MgCuZn3O5 (Imm2)

MgCuZn3O5 was modelled from MgCdZn3O5 (Imm2; itself made from ZnO by substitution) by replacing Cd by Cu.

r2SCAN: meta-GGA DFT (our DFT code), gave the structure
PBEsol: plane-wave DFT (VASP), relaxed for itself
SevenNet-l3i5: machine-learned potential, relaxed for itself

Computing times, on virtual CPUs of a shared Intel Xeon server
Method | k-points | One run
r2SCAN (our DFT code) | 9×9×9 | 88 s on 8 CPUs
PBEsol (VASP) | 9×9×9 | not given
HSE06 (our DFT code) | 9×9×9 | 3.2 min on 16 CPUs
HISS (our DFT code) | 9×9×9 | 3.1 min on 16 CPUs
SevenNet-l3i5 | n/a | under 1 s on 1 CPU
One run is the wall time to compute the 10-atom cell from scratch, at fixed geometry with those k-points, plus any analysis of its bands, orbitals and charges, which differs between methods.

r2SCAN often misses the gap of magnetic compounds like this one. The spins were started parallel, and another order may lie lower.

The crystal is orthorhombic (Imm2). Its primitive cell in JSON:
{"lattice_angstrom": [[0.0, -3.199, 0.0], [-3.2023, 0.0, 0.0], [1.6011, -1.5995, -11.4305]], "species": ["O", "O", "O", "O", "O", "Mg", "Zn", "Zn", "Zn", "Cu"], "fractional": [[0.9491, 0.5509, 0.1018], [0.3504, 0.1496, 0.2991], [0.75, 0.75, 0.5], [0.1503, 0.3497, 0.6993], [0.55, 0.95, 0.9], [0.3994, 0.6006, 0.2013], [0.9996, 0.0004, 0.0009], [0.2006, 0.7994, 0.5988], [0.6001, 0.3999, 0.7999], [0.8005, 0.1995, 0.3989]]}

At 0 K, SevenNet-l3i5 finds no imaginary vibration in a supercell of 40 atoms.

Method | Formation energy (eV/atom) | Spin moment per atom (μB) | Volume per atom (Å³) | Bulk modulus (GPa)
r2SCAN | −1.625 | 0.10 | 11.71 | n/a
PBEsol | −1.495 | 0.10 | 11.73 | n/a
SevenNet-l3i5 | −1.436 | n/a | 12.24 | 122

It has no band gap in r2SCAN, and the states at the Fermi level are mainly Cu d and O p.